Relaxed structures: NiPdSi2

In NiPdSi2, every Ni atom was replaced by Co, Ru, Ir or Pt. Each began in the structure of NiPdSi2, and the atoms and the lattice relaxed within its symmetry.

CoPdSi2 (P4mm), relaxed in r2SCAN (VASP):
{"group": "P4mm", "cell": {"a": 3.168, "c": 5.016}, "sites": [["Co", "1b", 0.5, 0.5, 0.8128], ["Pd", "1a", 0, 0, 0.1601], ["Si", "1a", 0, 0, 0.664], ["Si", "1b", 0.5, 0.5, 0.363]]}

CoPdSi2 (P4mm), relaxed in LDA (our DFT code):
{"group": "P4mm", "cell": {"a": 3.136, "c": 4.958}, "sites": [["Co", "1b", 0.5, 0.5, 0.8146], ["Pd", "1a", 0, 0, 0.1591], ["Si", "1a", 0, 0, 0.6661], ["Si", "1b", 0.5, 0.5, 0.3602]]}

CoPdSi2 (P4mm), relaxed in HSE06 (our DFT code):
{"group": "P4mm", "cell": {"a": 3.151, "c": 5.007}, "sites": [["Co", "1b", 0.5, 0.5, 0.8107], ["Pd", "1a", 0, 0, 0.1595], ["Si", "1a", 0, 0, 0.6659], ["Si", "1b", 0.5, 0.5, 0.3639]]}

PdRuSi2 (P4mm), relaxed in PBEsol (VASP):
{"group": "P4mm", "cell": {"a": 3.202, "c": 5.25}, "sites": [["Pd", "1a", 0, 0, 0.1788], ["Ru", "1b", 0.5, 0.5, 0.8202], ["Si", "1a", 0, 0, 0.6476], ["Si", "1b", 0.5, 0.5, 0.3535]]}

PdRuSi2 (P4mm), relaxed in LDA (our DFT code):
{"group": "P4mm", "cell": {"a": 3.187, "c": 5.198}, "sites": [["Pd", "1a", 0, 0, 0.1789], ["Ru", "1b", 0.5, 0.5, 0.8207], ["Si", "1a", 0, 0, 0.6489], ["Si", "1b", 0.5, 0.5, 0.3516]]}

PdRuSi2 (P4mm), relaxed in HSE06 (our DFT code):
{"group": "P4mm", "cell": {"a": 3.199, "c": 5.257}, "sites": [["Pd", "1a", 0, 0, 0.1813], ["Ru", "1b", 0.5, 0.5, 0.8181], ["Si", "1a", 0, 0, 0.6483], ["Si", "1b", 0.5, 0.5, 0.3522]]}

PdIrSi2 (P4mm), unstable to distortion according to a learned potential, relaxed in PBEsol (VASP):
{"group": "P4mm", "cell": {"a": 3.313, "c": 5.024}, "sites": [["Ir", "1b", 0.5, 0.5, 0.8233], ["Pd", "1a", 0, 0, 0.1752], ["Si", "1a", 0, 0, 0.6596], ["Si", "1b", 0.5, 0.5, 0.3419]]}

PdIrSi2 (P4mm), unstable to distortion according to a learned potential, relaxed in LDA (our DFT code):
{"group": "P4mm", "cell": {"a": 3.296, "c": 4.982}, "sites": [["Ir", "1b", 0.5, 0.5, 0.8234], ["Pd", "1a", 0, 0, 0.1753], ["Si", "1a", 0, 0, 0.6608], ["Si", "1b", 0.5, 0.5, 0.3406]]}

PdIrSi2 (P4mm), unstable to distortion according to a learned potential, relaxed in HSE06 (our DFT code):
{"group": "P4mm", "cell": {"a": 3.308, "c": 5.032}, "sites": [["Ir", "1b", 0.5, 0.5, 0.8214], ["Pd", "1a", 0, 0, 0.1758], ["Si", "1a", 0, 0, 0.6592], ["Si", "1b", 0.5, 0.5, 0.3436]]}

PdPtSi2 (P4mm), relaxed in r2SCAN (VASP):
{"group": "P4mm", "cell": {"a": 3.411, "c": 4.949}, "sites": [["Pd", "1a", 0, 0, 0.1716], ["Pt", "1b", 0.5, 0.5, 0.8276], ["Si", "1a", 0, 0, 0.6635], ["Si", "1b", 0.5, 0.5, 0.3373]]}

PdPtSi2 (P4mm), relaxed in PBEsol (VASP):
{"group": "P4mm", "cell": {"a": 3.378, "c": 4.96}, "sites": [["Pd", "1a", 0, 0, 0.1699], ["Pt", "1b", 0.5, 0.5, 0.8297], ["Si", "1a", 0, 0, 0.6624], ["Si", "1b", 0.5, 0.5, 0.338]]}

PdPtSi2 (P4mm), relaxed in LDA (our DFT code):
{"group": "P4mm", "cell": {"a": 3.361, "c": 4.921}, "sites": [["Pd", "1a", 0, 0, 0.1701], ["Pt", "1b", 0.5, 0.5, 0.8297], ["Si", "1a", 0, 0, 0.6635], ["Si", "1b", 0.5, 0.5, 0.3367]]}

PdPtSi2 (P4mm), relaxed in HSE06 (our DFT code):
{"group": "P4mm", "cell": {"a": 3.394, "c": 4.933}, "sites": [["Pd", "1a", 0, 0, 0.1689], ["Pt", "1b", 0.5, 0.5, 0.8305], ["Si", "1a", 0, 0, 0.6615], ["Si", "1b", 0.5, 0.5, 0.3391]]}

PdRuSi2 (P4mm), held on the lattice of NiPdSi2, relaxed in r2SCAN (VASP):
{"group": "P4mm", "cell": {"a": 3.237, "c": 4.897}, "sites": [["Pd", "1a", 0, 0, 0.1725], ["Ru", "1b", 0.5, 0.5, 0.8284], ["Si", "1a", 0, 0, 0.651], ["Si", "1b", 0.5, 0.5, 0.348]]}

PdRuSi2 (P4mm), held on the lattice of NiPdSi2, relaxed in PBEsol (VASP):
{"group": "P4mm", "cell": {"a": 3.219, "c": 4.899}, "sites": [["Pd", "1a", 0, 0, 0.1712], ["Ru", "1b", 0.5, 0.5, 0.8295], ["Si", "1a", 0, 0, 0.6511], ["Si", "1b", 0.5, 0.5, 0.3482]]}

PdRuSi2 (P4mm), held on the lattice of NiPdSi2, relaxed in LDA (our DFT code):
{"group": "P4mm", "cell": {"a": 3.199, "c": 4.85}, "sites": [["Pd", "1a", 0, 0, 0.1714], ["Ru", "1b", 0.5, 0.5, 0.8295], ["Si", "1a", 0, 0, 0.652], ["Si", "1b", 0.5, 0.5, 0.3471]]}

PdRuSi2 (P4mm), held on the lattice of NiPdSi2, relaxed in HSE06 (our DFT code):
{"group": "P4mm", "cell": {"a": 3.223, "c": 4.9}, "sites": [["Pd", "1a", 0, 0, 0.1739], ["Ru", "1b", 0.5, 0.5, 0.8287], ["Si", "1a", 0, 0, 0.651], ["Si", "1b", 0.5, 0.5, 0.3464]]}
